NaPt2Se3 (R-3m)

This crystal was derived from CsPt2Se3 (R-3m) by replacing Cs by Na.

We optimised the atoms and lattice with plane-wave r2SCAN in our DFT code, keeping the symmetry. We then ran the hybrid HSE06 (our DFT code) on the result.

Computing times, on virtual CPUs of a shared AMD EPYC server
Method | k-points | One run
r2SCAN (our DFT code) | 4×4×4 | 44 s on 1 CPU
SCAN (VASP) | 4×4×4 | not given
HSE06 (our DFT code) | 3×3×3 | 48 s on 2 CPUs
r2SCANh (our DFT code) | 3×3×3 | 64 s on 2 CPUs
One run is the wall time to compute the 12-atom cell from scratch, at fixed geometry with those k-points, plus any analysis of its bands, orbitals and charges, which differs between methods.

Spin-orbit coupling is left out of the properties listed below, though the crystal holds Pt. For the thermal conductivity, force constants were fitted to randomly displaced supercells, with k-meshes of their own, for the phonons' Boltzmann equation with three-phonon, four-phonon and isotope scattering. The crystal is perfect, ordered and at its 0 K volume, and conduction and scattering by electrons are left out. With r2SCAN or PBEsol, half of about 90 measured crystals came within a fifth and nine in ten within a factor of 2, not counting the softest and most anharmonic, for which no value is given. Heat that tunnels between modes is added, by Wigner's formula. Where vibrations are sensitive to thermal motion, as here, PBEsol has typically come out a sixth too low. A learned potential lacks long-range dipole forces, and is typically 10 to 25% from DFT.

Band gap (eV): r2SCAN gives 0.88, HSE06 gives 1.34
Formation energy (eV/atom): r2SCAN gives −0.669
Volume per atom (Å³): r2SCAN gives 23.14
Mean lattice thermal conductivity at 300 K (W/(m K)): r2SCAN gives 2.42

In r2SCAN the gap is direct; the valence edge is mainly Se p and Pt d; the conduction edge is mainly Se p and Pt d. LDA in the program VASP disagrees on the band gap, giving 0.45 eV.

At 0 K, r2SCAN finds no imaginary vibration at the zone centre.

data_NaPt2Se3
_symmetry_space_group_name_H-M 'R-3m'
_symmetry_Int_Tables_number 166
_cell_length_a 7.4
_cell_length_b 7.4
_cell_length_c 17.566
_cell_angle_alpha 90
_cell_angle_beta 90
_cell_angle_gamma 120
loop_
_atom_site_label
_atom_site_fract_x
_atom_site_fract_y
_atom_site_fract_z
Se1 0.1702 0.3404 0.0715
Na1 0 0 0.2056
Pt1 0 0 0
Pt2 0 0.5 0